Relaxed structures: TaMo2

Films of TaMo2 with (001) faces were cut to different thicknesses. Each has the bulk's composition, and bare surfaces. Indices refer to the conventional cell of the ordered crystal (Cmcm). On the cubic axes of the simpler crystal in which Mo and Ta aren't told apart, (001) is of the type {110}. The in-plane lattice was held at the bulk's, and all atoms relaxed.

The (001) surface of TaMo2 (Cmcm), 4.5 Å film, relaxed in PBEsol (VASP):
6
Lattice="6.9477 0.0002 0 -0.723 3.0857 0 0 0 15.2408" pbc="T T F"
Ta 1.043 0.244 6.513
Mo 5.483 1.285 6.597
Mo 2.987 2.327 6.66
Mo 3.238 0.759 8.581
Mo 0.741 1.801 8.643
Ta 5.182 2.842 8.728

The (001) surface of TaMo2 (Cmcm), 6.7 Å film, relaxed in PBEsol (VASP):
9
Lattice="6.9477 0.0002 0 -0.723 3.0857 0 0 0 17.4816" pbc="T T F"
Ta 1.09 0.255 6.531
Mo 5.433 1.273 6.552
Mo 2.983 2.327 6.608
Mo 3.266 0.765 8.741
Mo 0.767 1.807 8.741
Ta 5.139 2.832 8.741
Mo 5.433 1.273 10.93
Mo 2.983 2.327 10.874
Ta 1.09 0.255 10.951

The (001) surface of TaMo2 (Cmcm), 9.0 Å film, relaxed in PBEsol (VASP):
12
Lattice="6.9477 0.0002 0 -0.723 3.0857 0 0 0 19.7225" pbc="T T F"
Ta 1.084 0.254 6.538
Mo 5.432 1.273 6.563
Mo 2.979 2.326 6.612
Mo 3.263 0.764 8.731
Mo 0.765 1.807 8.72
Ta 5.13 2.83 8.749
Ta 1.094 0.256 10.974
Mo 5.459 1.279 11.002
Mo 2.962 2.322 10.991
Mo 3.245 0.76 13.111
Mo 0.793 1.813 13.16
Ta 5.14 2.832 13.185

The (001) surface of TaMo2 (Cmcm), 11.2 Å film, relaxed in PBEsol (VASP):
15
Lattice="6.9477 0.0002 0 -0.723 3.0857 0 0 0 21.9633" pbc="T T F"
Ta 1.088 0.255 6.527
Mo 5.426 1.271 6.564
Mo 2.99 2.328 6.607
Mo 3.257 0.763 8.734
Mo 0.772 1.809 8.719
Ta 5.139 2.832 8.751
Ta 1.101 0.258 10.982
Mo 5.446 1.276 10.982
Mo 2.967 2.323 10.982
Mo 3.257 0.763 13.229
Mo 0.772 1.809 13.245
Ta 5.139 2.832 13.212
Ta 1.088 0.255 15.436
Mo 5.426 1.271 15.399
Mo 2.99 2.328 15.356
